Relaxed structures: RuIrCu3Al5

In RuIrCu3Al5, every Cu atom was replaced by Ni or Ag. Each began in the structure of RuIrCu3Al5, and the atoms and the lattice relaxed within its symmetry.

RuIrNi3Al5 (Cm), relaxed in PBEsol:
{"group": "Cm", "cell": {"a": 11.37, "b": 3.973, "c": 6.976, "beta": 121.74}, "sites": [["Al", "2a", 0.1197, 0.5, 0.2233], ["Al", "2a", 0.1476, 0, 0.8466], ["Al", "2a", 0.3506, 0.5, 0.1522], ["Al", "2a", 0.3824, 0, 0.7785], ["Al", "2a", 0.4996, 0, 0.5007], ["Ir", "2a", 0.1175, 0, 0.4521], ["Ni", "2a", 0.0001, 0, 0.001], ["Ni", "2a", 0.2482, 0.5, 0.7518], ["Ni", "2a", 0.2528, 0, 0.2469], ["Ru", "2a", 0.3816, 0.5, 0.5469]]}

RuIrNi3Al5 (Cm), relaxed in HSE06:
{"group": "Cm", "cell": {"a": 11.32, "b": 3.952, "c": 6.997, "beta": 121.24}, "sites": [["Al", "2a", 0.0013, 0.5, 0.5009], ["Al", "2a", 0.1183, 0.5, 0.222], ["Al", "2a", 0.147, 0, 0.8452], ["Al", "2a", 0.3551, 0.5, 0.156], ["Al", "2a", 0.3786, 0, 0.7751], ["Ir", "2a", 0.3814, 0.5, 0.5454], ["Ni", "2a", 0.2476, 0.5, 0.7583], ["Ni", "2a", 0.2524, 0, 0.2443], ["Ni", "2a", 0.5, 0.5, 0.9981], ["Ru", "2a", 0.1185, 0, 0.4546]]}

RuIrAg3Al5 (Cm), relaxed in PBEsol:
{"group": "Cm", "cell": {"a": 12.661, "b": 4.182, "c": 7.353, "beta": 122.5}, "sites": [["Ag", "2a", 0.2476, 0.5, 0.7541], ["Ag", "2a", 0.2514, 0, 0.2459], ["Ag", "2a", 0.4999, 0.5, 0.0014], ["Al", "2a", 0.0005, 0.5, 0.4976], ["Al", "2a", 0.1432, 0, 0.8297], ["Al", "2a", 0.1527, 0.5, 0.3236], ["Al", "2a", 0.3441, 0, 0.6732], ["Al", "2a", 0.3592, 0.5, 0.1727], ["Ir", "2a", 0.4034, 0.5, 0.5556], ["Ru", "2a", 0.098, 0, 0.4461]]}

RuIrAg3Al5 (Cm), relaxed in HSE06:
{"group": "Cm", "cell": {"a": 12.775, "b": 4.185, "c": 7.408, "beta": 122.02}, "sites": [["Ag", "2a", 0.2489, 0.5, 0.7605], ["Ag", "2a", 0.2498, 0, 0.2396], ["Ag", "2a", 0.4999, 0.5, 0.001], ["Al", "2a", 0.0009, 0.5, 0.4985], ["Al", "2a", 0.1385, 0, 0.8226], ["Al", "2a", 0.159, 0.5, 0.3399], ["Al", "2a", 0.3371, 0, 0.6563], ["Al", "2a", 0.3646, 0.5, 0.1801], ["Ir", "2a", 0.4035, 0.5, 0.5539], ["Ru", "2a", 0.0977, 0, 0.4476]]}

RuIrAg3Al5 (Cm), held on the lattice of RuIrCu3Al5, relaxed in r2SCAN:
{"group": "Cm", "cell": {"a": 11.707, "b": 4.076, "c": 7.062, "beta": 123.15}, "sites": [["Ag", "2a", 0.0001, 0, 0.0009], ["Ag", "2a", 0.2432, 0.5, 0.747], ["Ag", "2a", 0.2562, 0, 0.2534], ["Al", "2a", 0.0002, 0.5, 0.4962], ["Al", "2a", 0.1216, 0.5, 0.2648], ["Al", "2a", 0.1504, 0, 0.8371], ["Al", "2a", 0.3518, 0.5, 0.1647], ["Al", "2a", 0.3758, 0, 0.7346], ["Ir", "2a", 0.3958, 0.5, 0.5523], ["Ru", "2a", 0.1048, 0, 0.449]]}

RuIrAg3Al5 (Cm), held on the lattice of RuIrCu3Al5, relaxed in PBEsol:
{"group": "Cm", "cell": {"a": 11.657, "b": 4.069, "c": 7.034, "beta": 122.94}, "sites": [["Ag", "2a", 0.0002, 0, 0.0007], ["Ag", "2a", 0.243, 0.5, 0.7456], ["Ag", "2a", 0.2564, 0, 0.2549], ["Al", "2a", 0.0003, 0.5, 0.4967], ["Al", "2a", 0.1205, 0.5, 0.2614], ["Al", "2a", 0.1506, 0, 0.8383], ["Al", "2a", 0.3517, 0.5, 0.1633], ["Al", "2a", 0.3769, 0, 0.7381], ["Ir", "2a", 0.395, 0.5, 0.5515], ["Ru", "2a", 0.1053, 0, 0.4495]]}

RuIrAg3Al5 (Cm), held on the lattice of RuIrCu3Al5, relaxed in HSE06:
{"group": "Cm", "cell": {"a": 11.731, "b": 4.086, "c": 7.069, "beta": 122.95}, "sites": [["Ag", "2a", 0.2439, 0.5, 0.7456], ["Ag", "2a", 0.2565, 0, 0.254], ["Ag", "2a", 0.4998, 0.5, 0.9994], ["Al", "2a", 0.125, 0.5, 0.2682], ["Al", "2a", 0.1471, 0, 0.8344], ["Al", "2a", 0.3504, 0.5, 0.1638], ["Al", "2a", 0.3778, 0, 0.7324], ["Al", "2a", 0.4995, 0, 0.503], ["Ir", "2a", 0.1039, 0, 0.4486], ["Ru", "2a", 0.3961, 0.5, 0.5506]]}
